Relaxed structures: Pt3Al

In Pt3Al, one Al atom in 8 was replaced by Sc or Zr. All runs used one cell of 32 atoms, in which the atoms and the lattice relaxed.

Sc substituting for Al in Pt3Al (P4/mbm), 1 in 8, relaxed in r2SCAN:
32
Lattice="-5.5195 5.5195 0 5.5204 5.5204 0 -0.0005 -5.5199 -7.7964" pbc="T T T"
Sc 0 -2.76 -5.847
Al -2.76 0 -5.848
Pt 0 0.042 -5.847
Al 2.76 0 -5.848
Pt -2.718 2.76 -5.847
Al 0 2.76 -5.849
Pt 2.719 2.76 -5.847
Pt 0 5.478 -5.847
Pt -1.367 1.392 -3.881
Pt 1.378 1.382 -3.88
Pt -1.377 4.138 -3.88
Pt 1.368 4.128 -3.881
Pt -4.126 4.153 -3.883
Pt 4.118 4.163 -3.886
Pt -1.393 6.886 -3.883
Pt 1.403 6.878 -3.886
Al 0.001 8.28 -1.994
Pt -0.001 0.001 -1.949
Pt -2.759 2.758 -1.949
Al 0 2.76 -1.902
Pt 2.759 2.762 -1.949
Al -2.759 5.52 -1.949
Pt 0.002 5.519 -1.949
Al 2.76 5.52 -1.948
Pt -4.143 4.136 -0.019
Pt -1.395 4.155 -0.014
Pt 1.401 4.161 -0.012
Pt -4.124 6.885 -0.014
Pt -1.376 6.903 -0.019
Pt 1.369 6.911 -0.018
Pt 4.119 6.879 -0.012
Pt -1.368 9.648 -0.018

Sc substituting for Al in Pt3Al (P4/mbm), 1 in 8, relaxed in PBEsol:
32
Lattice="-5.4943 5.4943 0 5.4949 5.4949 0 -0.0003 -5.4946 -7.7667" pbc="T T T"
Sc 0 -2.747 -5.825
Al -2.747 0 -5.825
Pt 0 0.034 -5.825
Al 2.747 0 -5.825
Pt -2.713 2.747 -5.825
Al 0 2.747 -5.826
Pt 2.713 2.748 -5.825
Pt 0.001 5.46 -5.825
Pt -1.369 1.378 -3.868
Pt 1.365 1.382 -3.868
Pt -4.104 4.137 -3.873
Pt -1.365 4.112 -3.868
Pt 1.37 4.117 -3.868
Pt 4.108 4.134 -3.872
Pt -1.39 6.852 -3.873
Pt 1.387 6.855 -3.872
Al 0 8.242 -1.978
Pt 0.001 0 -1.942
Pt -2.747 2.748 -1.942
Al 0 2.747 -1.905
Pt 2.747 2.747 -1.942
Al -2.747 5.494 -1.942
Pt 0 5.494 -1.942
Al 2.748 5.495 -1.942
Pt -1.39 4.138 -0.01
Pt 1.387 4.134 -0.011
Pt 4.125 4.117 -0.016
Pt -4.104 6.851 -0.01
Pt -1.365 6.877 -0.016
Pt 1.37 6.872 -0.016
Pt 4.108 6.855 -0.011
Pt 1.365 9.607 -0.016

Sc substituting for Al in Pt3Al (P4/mbm), 1 in 8, relaxed in HSE06:
32
Lattice="-5.5066 5.5066 0 5.508 5.508 0 -0.0007 -5.5073 -7.7737" pbc="T T T"
Sc 0 -2.754 -5.83
Al -2.754 0 -5.83
Pt 0 0.044 -5.83
Al 2.754 0 -5.83
Pt -2.709 2.753 -5.83
Al 0 2.754 -5.831
Pt 2.71 2.754 -5.83
Pt 0.001 5.463 -5.83
Pt -1.368 1.385 -3.867
Pt 1.37 1.384 -3.867
Pt -4.112 4.148 -3.872
Pt -1.369 4.123 -3.867
Pt 1.369 4.122 -3.867
Pt 4.112 4.15 -3.873
Pt -1.394 6.866 -3.872
Pt 1.397 6.865 -3.873
Al 0.001 8.261 -1.992
Pt 0 0.001 -1.943
Pt -2.752 2.753 -1.943
Al 0 2.754 -1.894
Pt 2.753 2.754 -1.943
Al -2.753 5.507 -1.943
Pt 0.001 5.506 -1.943
Al 2.754 5.508 -1.944
Pt -4.137 4.123 -0.021
Pt -1.395 4.149 -0.013
Pt 1.396 4.15 -0.013
Pt -4.111 6.865 -0.013
Pt -1.369 6.891 -0.021
Pt 1.37 6.893 -0.021
Pt 4.112 6.866 -0.013
Pt -1.367 9.629 -0.021

Zr substituting for Al in Pt3Al (P4/mbm), 1 in 8, relaxed in r2SCAN:
32
Lattice="-5.5251 5.5251 0 5.526 5.526 0 -0.0004 -5.5255 -7.8181" pbc="T T T"
Zr 0 -2.763 -5.863
Al -2.763 0 -5.862
Pt 0 0.044 -5.864
Al 2.763 0 -5.865
Pt -2.719 2.763 -5.864
Al 0 2.763 -5.864
Pt 2.719 2.763 -5.864
Pt 0 5.482 -5.864
Pt -1.383 1.38 -3.887
Pt 1.363 1.4 -3.891
Pt -1.363 4.126 -3.891
Pt 1.383 4.146 -3.887
Pt -4.118 4.17 -3.898
Pt 4.134 4.155 -3.89
Pt -1.407 6.881 -3.898
Pt 1.393 6.896 -3.89
Pt 0.005 0.001 -1.954
Pt -2.762 2.768 -1.954
Pt 2.762 2.758 -1.954
Al -2.762 5.525 -1.955
Pt -0.005 5.525 -1.954
Al 2.763 5.526 -1.955
Al 0.001 8.288 -1.985
Al 0 2.763 -1.923
Pt 4.143 4.146 -0.023
Pt -1.408 4.171 -0.01
Pt 1.392 4.155 -0.018
Pt -4.117 6.88 -0.01
Pt -1.362 6.925 -0.018
Pt 1.384 6.905 -0.023
Pt 4.134 6.897 -0.018
Pt 1.364 9.651 -0.018

Zr substituting for Al in Pt3Al (P4/mbm), 1 in 8, relaxed in PBEsol:
32
Lattice="-5.5003 5.5003 0 5.5011 5.5011 0 -0.0004 -5.5007 -7.7879" pbc="T T T"
Zr 0 -2.75 -5.841
Al -2.75 0 -5.84
Pt 0 0.037 -5.841
Al 2.75 0 -5.841
Pt -2.713 2.75 -5.841
Al 0 2.75 -5.841
Pt 2.714 2.75 -5.841
Pt 0 5.464 -5.841
Pt -1.369 1.382 -3.877
Pt 1.367 1.384 -3.877
Pt -4.109 4.141 -3.882
Pt -1.367 4.117 -3.877
Pt 1.369 4.119 -3.877
Pt 4.111 4.141 -3.88
Pt -1.391 6.86 -3.882
Pt 1.391 6.861 -3.88
Al 0.001 8.251 -1.97
Pt 0.001 0.001 -1.947
Pt 2.75 2.75 -1.947
Pt -2.749 2.751 -1.947
Al 0 2.75 -1.924
Al -2.75 5.501 -1.947
Pt -0.001 5.5 -1.947
Al 2.751 5.501 -1.947
Pt -1.392 4.143 -0.011
Pt 1.39 4.14 -0.013
Pt 4.131 4.12 -0.019
Pt -4.107 6.858 -0.011
Pt -1.365 6.885 -0.018
Pt 1.37 6.882 -0.019
Pt 4.112 6.862 -0.013
Pt 1.366 9.617 -0.018

Zr substituting for Al in Pt3Al (P4/mbm), 1 in 8, relaxed in HSE06:
32
Lattice="-5.5147 5.5147 0 5.513 5.513 0 0.0008 -5.5139 -7.7918" pbc="T T T"
Zr 0 -2.757 -5.844
Al -2.757 0 -5.843
Pt 0 0.044 -5.844
Al 2.757 0 -5.845
Pt -2.713 2.757 -5.844
Al 0 2.757 -5.843
Pt 2.713 2.757 -5.844
Pt 0 5.47 -5.844
Pt -1.383 1.375 -3.87
Pt 1.358 1.398 -3.876
Pt -1.359 4.116 -3.876
Pt 1.382 4.139 -3.87
Pt 4.126 4.144 -3.88
Pt -4.109 4.163 -3.887
Pt -1.407 6.865 -3.887
Pt 1.386 6.883 -3.88
Al -0.001 8.271 -1.981
Pt 0.005 -0.001 -1.948
Pt -2.759 2.762 -1.948
Al 0 2.757 -1.915
Pt 2.758 2.751 -1.948
Al -2.758 5.514 -1.948
Pt -0.006 5.515 -1.948
Al 2.756 5.513 -1.947
Pt 1.387 4.145 -0.018
Pt 4.132 4.138 -0.024
Pt -1.405 4.162 -0.011
Pt -4.111 6.867 -0.011
Pt -1.36 6.912 -0.019
Pt 1.381 6.889 -0.024
Pt 4.125 6.882 -0.018
Pt 1.358 9.63 -0.019
